Relaxed structures: LaCuO2

In LaCuO2, a fraction x of the La atoms was replaced by Y. Every composition used one cell of 12 atoms with 3 of these sites, and the atoms and the lattice relaxed.

LaCuO2 (started in R-3m), relaxed in LDA (CP2K):
{"group": "C2/m", "cell": {"a": 6.611, "b": 3.817, "c": 5.973, "beta": 111.64}, "sites": [["Cu", "2d", 0, 0.5, 0.5], ["La", "2a", 0, 0, 0], ["O", "4i", 0.1072, 0.5, 0.8213]]}

La2YCu3O6 (C2/m), relaxed in LDA (CP2K):
{"group": "C2/m", "cell": {"a": 6.409, "b": 11.101, "c": 5.968, "beta": 110.97}, "sites": [["Cu", "2d", 0, 0.5, 0.5], ["Cu", "4h", 0, 0.1553, 0.5], ["La", "4g", 0, 0.3331, 0], ["O", "4i", 0.1238, 0.5, 0.8203], ["O", "8j", 0.0983, 0.1578, 0.8207], ["Y", "2a", 0, 0, 0]]}

YCuO2 (C2/m), relaxed in r2SCAN (our DFT code):
{"group": "C2/m", "cell": {"a": 6.119, "b": 3.533, "c": 6.022, "beta": 109.79}, "sites": [["Cu", "2d", 0, 0.5, 0.5], ["O", "4i", 0.1064, 0.5, 0.8192], ["Y", "2a", 0, 0, 0]]}

YCuO2 (C2/m), relaxed in LDA (CP2K):
{"group": "C2/m", "cell": {"a": 6.028, "b": 3.48, "c": 5.943, "beta": 109.74}, "sites": [["Cu", "2d", 0, 0.5, 0.5], ["O", "4i", 0.1071, 0.5, 0.8211], ["Y", "2a", 0, 0, 0]]}
